Relaxed structures: BaTiO3

Biaxial strain was applied to BaTiO3 in the (001) plane. Positive strain is tensile. The atoms and the rest of the lattice relaxed, so that the only stress is the imposed one.

BaTiO3 (P4mm), -2% biaxial strain in the (001) plane, relaxed in PBEsol (VASP):
{"group": "P4mm", "cell": {"a": 3.88, "c": 4.16}, "sites": [["Ba", "1b", 0.5, 0.5, 0.5885], ["O", "1a", 0, 0, 0.5457], ["O", "2c", 0, 0.5, 0.06], ["Ti", "1a", 0, 0, 0.1059]]}

BaTiO3 (P4mm), -2% biaxial strain in the (001) plane, relaxed in PBE (GPAW):
{"group": "P4mm", "cell": {"a": 3.917, "c": 4.404}, "sites": [["Ba", "1b", 0.5, 0.5, 0.6032], ["O", "1a", 0, 0, 0.5277], ["O", "2c", 0, 0.5, 0.0557], ["Ti", "1a", 0, 0, 0.1178]]}

BaTiO3 (P4mm), -1% biaxial strain in the (001) plane, relaxed in PBEsol (VASP):
{"group": "P4mm", "cell": {"a": 3.92, "c": 4.091}, "sites": [["Ba", "1b", 0.5, 0.5, 0.5845], ["O", "1a", 0, 0, 0.5505], ["O", "2c", 0, 0.5, 0.0622], ["Ti", "1a", 0, 0, 0.1007]]}

BaTiO3 (P4mm), +1% biaxial strain in the (001) plane, relaxed in PBEsol (VASP):
{"group": "P4mm", "cell": {"a": 3.999, "c": 3.991}, "sites": [["Ba", "1b", 0.5, 0.5, 0.5796], ["O", "1a", 0, 0, 0.5578], ["O", "2c", 0, 0.5, 0.0653], ["Ti", "1a", 0, 0, 0.092]]}

BaTiO3 (P4mm), +2% biaxial strain in the (001) plane, relaxed in PBEsol (VASP) (doubtful):
{"group": "P4mm", "cell": {"a": 4.038, "c": 3.952}, "sites": [["Ba", "1b", 0.5, 0.5, 0.5778], ["O", "1a", 0, 0, 0.5608], ["O", "2c", 0, 0.5, 0.0667], ["Ti", "1a", 0, 0, 0.088]]}

BaTiO3 (P4mm), +2% biaxial strain in the (001) plane, other dimensions held, relaxed in PBEsol (VASP):
{"group": "P4mm", "cell": {"a": 4.038, "c": 4.037}, "sites": [["Ba", "1b", 0.5, 0.5, 0.5827], ["O", "1a", 0, 0, 0.5522], ["O", "2c", 0, 0.5, 0.064], ["Ti", "1a", 0, 0, 0.097]]}
